Relaxed structures: Cd5HgTe6

In Cd5HgTe6, every Cd atom was replaced by Mg, Mn, Zn or Pb. Each began in the structure of Cd5HgTe6, and the atoms and the lattice relaxed within its symmetry.

Mg5HgTe6 (P3m1), relaxed in PBE (VASP):
{"group": "P3m1", "cell": {"a": 4.626, "c": 22.577}, "sites": [["Hg", "1a", 0, 0, 0.3345], ["Mg", "1a", 0, 0, 0.6673], ["Mg", "1a", 0, 0, 0.9984], ["Mg", "1c", "2/3", "1/3", 0.1636], ["Mg", "1c", "2/3", "1/3", 0.5016], ["Mg", "1c", "2/3", "1/3", 0.8329], ["Te", "1a", 0, 0, 0.1235], ["Te", "1a", 0, 0, 0.462], ["Te", "1a", 0, 0, 0.7924], ["Te", "1c", "2/3", "1/3", 0.2891], ["Te", "1c", "2/3", "1/3", 0.6268], ["Te", "1c", "2/3", "1/3", 0.9579]]}

Zn5HgTe6 (P3m1), held on the lattice of Cd5HgTe6, relaxed in PBE (VASP):
{"group": "P3m1", "cell": {"a": 4.683, "c": 23.04}, "sites": [["Hg", "1a", 0, 0, 0.3347], ["Te", "1a", 0, 0, 0.1199], ["Te", "1a", 0, 0, 0.4661], ["Te", "1a", 0, 0, 0.793], ["Te", "1c", "2/3", "1/3", 0.2832], ["Te", "1c", "2/3", "1/3", 0.6296], ["Te", "1c", "2/3", "1/3", 0.9563], ["Zn", "1a", 0, 0, 0.6703], ["Zn", "1a", 0, 0, 0.9967], ["Zn", "1c", "2/3", "1/3", 0.1599], ["Zn", "1c", "2/3", "1/3", 0.5068], ["Zn", "1c", "2/3", "1/3", 0.8335]]}
